Relaxed structures: Ta2Nb2C3

Films of Ta2Nb2C3 were cut with (11-20) or (10-11) faces. Each has the bulk's composition, and bare surfaces. Indices refer to the conventional cell of the ordered crystal (R-3m). The in-plane lattice was held at the bulk's, and all atoms relaxed.

Ta2Nb2C3 (R-3m), relaxed in r2SCAN:
{"group": "R-3m", "cell": {"a": 3.132, "c": 30.658}, "sites": [["C", "3a", 0, 0, 0], ["C", "6c", 0, 0, 0.2471], ["Nb", "6c", 0, 0, 0.3772], ["Ta", "6c", 0, 0, 0.1249]]}

Ta2Nb2C3 (R-3m), relaxed in PBEsol:
{"group": "R-3m", "cell": {"a": 3.114, "c": 30.451}, "sites": [["C", "3a", 0, 0, 0], ["C", "6c", 0, 0, 0.2471], ["Nb", "6c", 0, 0, 0.3771], ["Ta", "6c", 0, 0, 0.1249]]}

The (11-20) surface of Ta2Nb2C3 (R-3m), 7.8 Å film, relaxed in r2SCAN:
35
Lattice="10.3779 0.0013 0 -0.9461 5.3423 0 0 0 19.2271" pbc="T T F"
C 2.503 1.221 6.5
C -0.473 2.671 6.463
C 6.929 4.123 6.5
Nb 8.884 0.756 6.643
Ta 6.095 2.286 6.637
Ta 3.337 3.058 6.637
Nb 0.548 4.587 6.643
C 0 0 7.952
Ta 3.791 0.61 8.04
C 7.498 1.374 8.04
Nb 0.951 1.956 7.964
Nb 8.481 3.388 7.964
C 1.933 3.969 8.04
Ta 5.641 4.734 8.04
Nb 8.925 0.69 9.614
C 2.435 1.291 9.614
Ta 6.18 2.127 9.614
C -0.473 2.671 9.614
Ta 3.252 3.217 9.614
C 6.996 4.053 9.614
Nb 0.506 4.653 9.614
Ta 3.791 0.61 11.187
C 7.498 1.374 11.187
C 1.933 3.969 11.187
Ta 5.641 4.734 11.187
C 0 0 11.275
Nb 0.951 1.956 11.263
Nb 8.481 3.388 11.263
Nb 8.884 0.756 12.584
Ta 6.095 2.286 12.59
Ta 3.337 3.058 12.59
Nb 0.548 4.587 12.584
C 2.503 1.221 12.727
C 6.929 4.123 12.727
C -0.473 2.671 12.764

The (11-20) surface of Ta2Nb2C3 (R-3m), 7.8 Å film, relaxed in PBEsol:
35
Lattice="10.3082 0 0 -0.9404 5.3101 0 0 0 19.2271" pbc="T T F"
C 2.484 1.241 6.525
C -0.47 2.655 6.476
C 6.884 4.069 6.525
Nb 8.836 0.737 6.658
Ta 6.026 2.224 6.651
Ta 3.342 3.086 6.651
Nb 0.532 4.573 6.658
C 0 0 7.987
C 7.441 1.364 8.044
Nb 0.951 1.957 7.988
Nb 8.417 3.353 7.988
C 1.927 3.946 8.044
Ta 3.763 0.61 8.052
Ta 5.605 4.7 8.052
Nb 8.871 0.675 9.614
C 2.41 1.296 9.614
Ta 6.137 2.095 9.614
C -0.47 2.655 9.614
Ta 3.231 3.215 9.614
C 6.958 4.014 9.614
Nb 0.497 4.636 9.614
C 0 0 11.24
Ta 3.763 0.61 11.175
C 7.441 1.364 11.183
Nb 0.951 1.957 11.239
Nb 8.417 3.353 11.239
C 1.927 3.946 11.183
Ta 5.605 4.7 11.175
Nb 8.836 0.737 12.569
Ta 6.026 2.224 12.576
Ta 3.342 3.086 12.576
Nb 0.532 4.573 12.569
C 2.484 1.241 12.702
C 6.884 4.069 12.702
C -0.47 2.655 12.751

The (10-11) surface of Ta2Nb2C3 (R-3m), 10.7 Å film, relaxed in r2SCAN:
28
Lattice="3.1324 0 0 -1.5662 10.259 0 0 0 23.0833" pbc="T T F"
C 0 1.715 6.472
Nb 1.566 7.866 6.923
Ta 1.566 2.818 7.129
C 0 9.16 7.401
Ta 0 5.369 7.946
Nb 0 0.407 8.108
C 1.566 6.659 8.651
C 1.566 1.827 8.989
Nb 0 8.09 9.474
Ta 0 3.15 9.803
C 1.566 9.53 10.178
Ta 1.566 5.691 10.603
Nb 1.566 0.667 10.886
C 0 6.974 11.398
C 0 2.087 11.685
Nb 1.566 8.395 12.197
Ta 1.566 3.371 12.48
C 0 9.791 12.905
Ta 0 5.912 13.28
Nb 0 0.972 13.61
C 1.566 7.234 14.095
C 1.566 2.403 14.432
Nb 0 8.655 14.976
Ta 0 3.693 15.137
C 1.566 10.161 15.682
Ta 1.566 6.244 15.954
Nb 1.566 1.196 16.161
C 0 7.347 16.611

The (10-11) surface of Ta2Nb2C3 (R-3m), 10.7 Å film, relaxed in PBEsol:
28
Lattice="3.1135 0 0 -1.5568 10.19 0 0 0 23.0833" pbc="T T F"
C 0 1.682 6.496
Nb 1.557 7.811 6.947
Ta 1.557 2.789 7.153
C 0 9.102 7.428
Ta 0 5.324 7.967
Nb 0 0.387 8.166
C 1.557 6.614 8.668
C 1.557 1.803 9.009
Nb 0 8.031 9.477
Ta 0 3.118 9.811
C 1.557 9.461 10.185
Ta 1.557 5.652 10.608
Nb 1.557 0.664 10.907
C 0 6.93 11.394
C 0 2.071 11.689
Nb 1.557 8.337 12.176
Ta 1.557 3.349 12.476
C 0 9.73 12.898
Ta 0 5.883 13.273
Nb 0 0.97 13.607
C 1.557 7.198 14.075
C 1.557 2.386 14.416
Nb 0 8.613 14.918
Ta 0 3.677 15.116
C 1.557 10.089 15.655
Ta 1.557 6.212 15.93
Nb 1.557 1.189 16.137
C 0 7.319 16.587
